Ta2MoAsP2 (Amm2)

This crystal was derived from Ta2NbAsP2 (Amm2; itself made from TaP by substitution) by replacing Nb by Mo.

How was it computed?
r2SCAN: meta-GGA DFT (our DFT code), gave the structure
PBEsol: plane-wave DFT (our DFT code), relaxed for itself

Computing times, on virtual CPUs of a shared AMD EPYC server
Method | k-points | One run
r2SCAN (our DFT code) | 11×8×8 | 85 s on 1 CPU
PBEsol (our DFT code) | 11×8×8 | 46 s on 1 CPU
mBEEF (VASP) | 11×8×8 | not given
r2SCAN+SOC (our DFT code) | 11×8×8 | 73 s on 2 CPUs
HSE06 (our DFT code) | 9×7×7 | 73 s on 4 CPUs
PBEsol+DMFT (w2dynamics) | 12×8×8 | not given
One run is the wall time to compute the 6-atom cell from scratch, at fixed geometry with those k-points, plus any analysis of its bands, orbitals and charges, which differs between methods. DMFT's k-points and times are for primitive cells, which can have fewer atoms, and one run covers its bands and all the iterations of its loop.

The formation energy's elemental references include orthorhombic P. The plasma energy is the unscreened one, from the bands' slopes on the Fermi surface, which was sampled on a fine grid of its own, and not on the k-mesh. It is not the plasmon's energy, which is shifted by transitions between bands. Among metals that have been measured, Drude fits to optical data mostly come within 10% of such values for simple and noble metals. They are up to about 40% lower for transition metals and their compounds, and lower still for strongly correlated ones. The mean over directions is a root mean square. Spin-orbit coupling can matter with Ta: in tests on metals with 5d elements, it lowered the plasma energy by 5% typically and 17% at most. The resistivity is only the part that phonons cause in a perfect, ordered crystal, by the Boltzmann equation with harmonic phonons and no thermal expansion. In tests, half of 74 compounds measured 1.1 to 2 times r2SCAN's value, or 1.2 to 2.1 times PBEsol's, in part from their defects. A quarter measured more, carbides often several times as much, and a few about a third less than was computed. Spin-orbit coupling is left out, and can matter with Ta: in tests with Ta, W, Re, Ir and Pt, leaving it out put the resistivity 4 to 36% low. The mean over directions is the inverse of the mean conductivity, and is near a polycrystal's value.

Where are the atoms?
{"space_group": "Amm2 (No. 38)", "abc_angstrom": [3.298, 10.003, 5.773], "angles": [90, 90, 90], "sites": [["P", "4e", 0.5, 0.3354, 0.0021], ["As", "2b", 0.5, 0, 0.9952], ["Mo", "2a", 0, 0, 0.6539], ["Ta", "4d", 0, 0.1732, 0.1734]]}

What is known of its stability?
At 0 K, r2SCAN finds no imaginary vibration in a supercell of 96 atoms.

What does the calculation predict?
Property | r2SCAN | PBEsol
Formation energy (eV/atom) | −0.763 | −0.776
Volume per atom (Å³) | 15.87 | 15.55
Resistivity from phonons at 300 K (mean over directions), in μΩ cm | 24.2 | 21.3
Drude plasma energy (mean over directions), in eV | 3.65 | 3.72

It has no band gap in r2SCAN, and the states at the Fermi level are mainly Ta d and Mo d. It has none in HSE06 either. Dynamical mean-field theory (PBEsol+DMFT in w2dynamics; U = 3.2 eV and J = 0.53 eV on Mo d; a static U of 2 eV on As p and 2 eV on P p) describes the paramagnet at 600 K. Such results depend on U and J, and some true Mott insulators stay metals. The paramagnet is a Fermi liquid. It has a mass enhancement of 1.1 and no large unscreened d moment.